Monoclinic Mg2Hg3SeTe4 from first principles

Mg2Hg3SeTe4 was modelled from Mg2Cd3SeTe4 (Cm; itself made from CdTe by substitution) by replacing Cd by Hg.

The geometry is from PBE (GPAW, 550 eV cutoff) under symmetry constraints. Single-point runs followed with the hybrid HSE06@PBE (GPAW). Values from the machine-learned potential PET-OMAD-S follow a separate relaxation.

Computing times, on virtual CPUs of a shared server
Method | k-points | One run
PBE (GPAW) | 5×4×5 | 6.4 min on 8 CPUs
HSE06@PBE (GPAW) | 3×2×3 | 8 min on 4 CPUs
PET-OMAD-S | n/a | under 1 s on 1 CPU
One run is the wall time to compute the 10-atom cell from scratch, at fixed geometry with those k-points, plus any analysis of its bands, orbitals and charges, which differs between methods.

Spin-orbit coupling is left out of the properties listed below, though the crystal holds Hg and Te.

Method | Band gap (eV) | Formation energy (eV/atom) | Volume per atom (Å³) | Bulk modulus (GPa)
PBE | 0.28 | −0.494 | 34.26 | n/a
HSE06@PBE | 0.89 | n/a | n/a | n/a
PET-OMAD-S | n/a | −0.439 | 32.66 | 39

The PBE gap is so narrow that the bands may be crossed or inverted. In VASP, PBE gives a band gap of 0.19 eV.

At 0 K, PET-OMAD-S finds no imaginary vibration in a supercell of 40 atoms.

The crystal is monoclinic (Cm). Its primitive cell in JSON:
{"lattice_angstrom": [[4.6147, 0.0, 0.0], [0.0, 1.7398, 6.2067], [-2.3074, -11.9573, 0.0112]], "species": ["Mg", "Mg", "Se", "Hg", "Hg", "Hg", "Te", "Te", "Te", "Te"], "fractional": [[0.0006, 0.965, 0.0011], [0.1994, 0.2081, 0.3987], [0.5002, 0.764, 0.0005], [0.4054, 0.4091, 0.8108], [0.7995, 0.8105, 0.5991], [0.5951, 0.599, 0.1903], [0.9054, 0.1484, 0.8109], [0.3011, 0.5493, 0.6022], [0.6972, 0.9591, 0.3944], [0.096, 0.3375, 0.1921]]}